Relaxed structures: AuAg

Films of AuAg with (001) faces were cut to different thicknesses. Each has the bulk's composition, and bare surfaces. The in-plane lattice was held at the bulk's, and all atoms relaxed.

AuAg (Imma), relaxed in r2SCAN (VASP):
{"group": "Imma", "cell": {"a": 4.105, "b": 4.151, "c": 40.878}, "sites": [["Ag", "4e", 0, 0.25, 0.5248], ["Ag", "4e", 0, 0.25, 0.625], ["Ag", "4e", 0, 0.25, 0.725], ["Ag", "4e", 0, 0.25, 0.825], ["Ag", "4e", 0, 0.25, 0.9251], ["Au", "4e", 0, 0.25, 0.0252], ["Au", "4e", 0, 0.25, 0.1251], ["Au", "4e", 0, 0.25, 0.225], ["Au", "4e", 0, 0.25, 0.3249], ["Au", "4e", 0, 0.25, 0.4248]]}

AuAg (Imma), relaxed in PBEsol (VASP):
{"group": "Imma", "cell": {"a": 4.049, "b": 4.094, "c": 40.489}, "sites": [["Ag", "4e", 0, 0.25, 0.5248], ["Ag", "4e", 0, 0.25, 0.625], ["Ag", "4e", 0, 0.25, 0.725], ["Ag", "4e", 0, 0.25, 0.825], ["Ag", "4e", 0, 0.25, 0.9251], ["Au", "4e", 0, 0.25, 0.0252], ["Au", "4e", 0, 0.25, 0.1251], ["Au", "4e", 0, 0.25, 0.225], ["Au", "4e", 0, 0.25, 0.3249], ["Au", "4e", 0, 0.25, 0.4248]]}

The (001) surface of AuAg (Imma), 10.1 Å film, relaxed in r2SCAN (VASP):
10
Lattice="4.1045 0 0 0 4.1507 0 0 0 21.1022" pbc="T T F"
Ag 1.026 2.075 6.456
Au 3.078 0 6.554
Au 1.026 0 8.515
Ag 3.078 2.075 8.51
Au 3.078 0 10.555
Ag 1.026 2.075 10.555
Au 1.026 0 12.595
Ag 3.078 2.075 12.601
Au 3.078 0 14.557
Ag 1.026 2.075 14.654

The (001) surface of AuAg (Imma), 10.1 Å film, relaxed in PBEsol (VASP):
10
Lattice="4.0487 0 0 0 4.0943 0 0 0 21.1022" pbc="T T F"
Ag 1.012 2.047 6.506
Au 3.037 0 6.594
Au 1.012 0 8.535
Ag 3.037 2.047 8.533
Au 3.037 0 10.555
Ag 1.012 2.047 10.555
Au 1.012 0 12.575
Ag 3.037 2.047 12.578
Au 3.037 0 14.516
Ag 1.012 2.047 14.604

The (001) surface of AuAg (Imma), 12.1 Å film, relaxed in r2SCAN (VASP):
12
Lattice="4.1045 0 0 0 4.1507 0 0 0 23.1283" pbc="T T F"
Ag 1.026 2.075 6.432
Au 3.078 0 6.528
Au 1.026 0 8.498
Ag 3.078 2.075 8.5
Ag 1.026 2.075 10.535
Au 3.078 0 10.556
Au 1.026 0 12.578
Ag 3.078 2.075 12.598
Au 3.078 0 14.636
Ag 1.026 2.075 14.634
Au 1.026 0 16.606
Ag 3.078 2.075 16.702

The (001) surface of AuAg (Imma), 12.1 Å film, relaxed in PBEsol (VASP):
12
Lattice="4.0487 0 0 0 4.0943 0 0 0 23.1283" pbc="T T F"
Ag 1.012 2.047 6.494
Au 3.037 0 6.581
Au 1.012 0 8.53
Ag 3.037 2.047 8.537
Ag 1.012 2.047 10.547
Au 3.037 0 10.567
Au 1.012 0 12.567
Ag 3.037 2.047 12.587
Au 3.037 0 14.604
Ag 1.012 2.047 14.597
Au 1.012 0 16.553
Ag 3.037 2.047 16.64

The (001) surface of AuAg (Imma), 14.2 Å film, relaxed in r2SCAN (VASP):
14
Lattice="4.1045 0 0 0 4.1507 0 0 0 25.1522" pbc="T T F"
Ag 1.026 2.075 6.405
Au 3.078 0 6.503
Au 1.026 0 8.482
Ag 3.078 2.075 8.475
Au 3.078 0 10.536
Ag 1.026 2.075 10.527
Au 1.026 0 12.579
Ag 3.078 2.075 12.579
Au 3.078 0 14.622
Ag 1.026 2.075 14.631
Au 1.026 0 16.675
Ag 3.078 2.075 16.683
Au 3.078 0 18.654
Ag 1.026 2.075 18.752

The (001) surface of AuAg (Imma), 14.2 Å film, relaxed in PBEsol (VASP):
14
Lattice="4.0487 0 0 0 4.0943 0 0 0 25.1522" pbc="T T F"
Ag 1.012 2.047 6.481
Au 3.037 0 6.572
Au 1.012 0 8.527
Ag 3.037 2.047 8.523
Au 3.037 0 10.562
Ag 1.012 2.047 10.55
Au 1.012 0 12.579
Ag 3.037 2.047 12.579
Au 3.037 0 14.596
Ag 1.012 2.047 14.607
Au 1.012 0 16.63
Ag 3.037 2.047 16.634
Au 3.037 0 18.586
Ag 1.012 2.047 18.677

The (001) surface of AuAg (Imma), 16.2 Å film, relaxed in r2SCAN (VASP):
16
Lattice="4.1045 0 0 0 4.1507 0 0 0 27.1811" pbc="T T F"
Ag 1.026 2.075 6.415
Au 3.078 0 6.511
Au 1.026 0 8.477
Ag 3.078 2.075 8.477
Au 3.078 0 10.528
Ag 1.026 2.075 10.513
Au 1.026 0 12.569
Ag 3.078 2.075 12.571
Au 3.078 0 14.612
Ag 1.026 2.075 14.61
Au 1.026 0 16.653
Ag 3.078 2.075 16.668
Au 3.078 0 18.704
Ag 1.026 2.075 18.704
Au 1.026 0 20.67
Ag 3.078 2.075 20.766

The (001) surface of AuAg (Imma), 16.2 Å film, relaxed in PBEsol (VASP):
16
Lattice="4.0487 0 0 0 4.0943 0 0 0 27.1811" pbc="T T F"
Ag 1.012 2.047 6.498
Au 3.037 0 6.587
Au 1.012 0 8.531
Ag 3.037 2.047 8.536
Ag 1.012 2.047 10.546
Au 3.037 0 10.562
Au 1.012 0 12.579
Ag 3.037 2.047 12.583
Au 3.037 0 14.602
Ag 1.012 2.047 14.598
Au 1.012 0 16.619
Ag 3.037 2.047 16.635
Ag 1.012 2.047 18.645
Au 3.037 0 18.65
Au 1.012 0 20.594
Ag 3.037 2.047 20.683
